Trigonal In2GaB6 from first principles

This crystal was modelled from AlB2 (P6/mmm) by replacing 33.3% of the Al by Ga in an ordered pattern, then replacing Al by In.

Method
r2SCAN: meta-GGA DFT (our DFT code), gave the structure
HSE06: hybrid DFT (our DFT code), relaxed for itself
PBEsol: plane-wave DFT (our DFT code), relaxed for itself

Computing times, on virtual CPUs of a shared AMD EPYC server
Method | k-points | One run
r2SCAN (our DFT code) | 8×8×8 | 36 s on 1 CPU
r2SCAN (GPAW) | 8×8×8 | not given
PBEsol (our DFT code) | 8×8×8 | 19 s on 1 CPU
r2SCAN+rVV10 (our DFT code) | 8×8×8 | 19 s on 1 CPU
HSE06 (our DFT code) | 8×8×8 | 39 s on 6 CPUs
RPA@PBEsol (VASP) | n/a | not given
One run is the wall time to compute the 9-atom cell from scratch, at fixed geometry with those k-points, plus any analysis of its bands, orbitals and charges, which differs between methods. The RPA's time for a cell covers about twenty starts of its program, on the primitive cell and several k-meshes, which count as one run.

A machine-learned potential finds that this structure, once disturbed, distorts and gains at least 35 meV per atom. HSE06 tends to make a metal's bands too wide and its moments too large, so a GGA is often nearer to measurement. The density of states is a broadened average over interpolated bands, and can be 20% or more from the value at the Fermi level itself.

Structure
The crystal is trigonal (R-3m). Its primitive cell in fractional coordinates:
a, b, c = 5.003, 5.003, 5.003 Å; α, β, γ = 65.33°, 65.33°, 65.33°
B 0.8348 0.1652 0.5
B 0.1652 0.5 0.8348
B 0.5 0.8348 0.1652
B 0.5 0.1652 0.8348
B 0.8348 0.5 0.1652
B 0.1652 0.8348 0.5
Ga 0 0 0
In 0.3336 0.3336 0.3336
In 0.6664 0.6664 0.6664

Properties
Formation energy (eV/atom): r2SCAN gives 0.509, HSE06 gives 0.515, PBEsol gives 0.478
Volume per atom (Å³): r2SCAN gives 10.98, HSE06 gives 10.90, PBEsol gives 10.79
Bulk modulus (GPa): PBEsol gives 129
Density of states at E_F (states/eV per atom): r2SCAN gives 0.24, HSE06 gives 0.17, PBEsol gives 0.25
Highest phonon at Γ (cm⁻¹): r2SCAN gives 767, HSE06 gives 863, PBEsol gives 771

It has no band gap in r2SCAN. It has none in HSE06 either.

Stability
At 0 K, r2SCAN finds it unstable, with imaginary vibration at the zone centre (down to 64i cm⁻¹), though SG4 in the program VASP finds no imaginary vibration at the zone centre. In r2SCAN it is unstable against its elements. The RPA's numerical error is about 5 meV per atom in a crystal with a clear gap and 15 in one without (40 in a magnetic metal), or at times three times that, so it doesn't resolve smaller differences. In RPA@PBEsol (VASP), at the r2SCAN geometry and so with some strain energy, this crystal's formation energy from the elements is 0.461 eV/atom.